Relaxed structures: AuCo4InS8

In AuCo4InS8 at 4 GPa, every Au atom was replaced by Cu or Ag. Each began in the structure of AuCo4InS8, and the atoms and the lattice relaxed at 4 GPa within its symmetry.

CuCo4InS8 (F-43m), at 4 GPa, relaxed in PBE (Quantum ESPRESSO):
{"group": "F-43m", "cell": {"a": 9.605}, "sites": [["Co", "16e", 0.1228, 0.1228, 0.6228], ["Cu", "4c", 0.25, 0.25, 0.25], ["In", "4a", 0, 0, 0], ["S", "16e", 0.1108, 0.1108, 0.3892], ["S", "16e", 0.1449, 0.1449, 0.8551]]}

AgCo4InS8 (F-43m), at 4 GPa, relaxed in PBE (Quantum ESPRESSO):
{"group": "F-43m", "cell": {"a": 9.73}, "sites": [["Ag", "4c", 0.25, 0.25, 0.25], ["Co", "16e", 0.1223, 0.1223, 0.6223], ["In", "4a", 0, 0, 0], ["S", "16e", 0.1054, 0.1054, 0.3946], ["S", "16e", 0.1447, 0.1447, 0.8553]]}
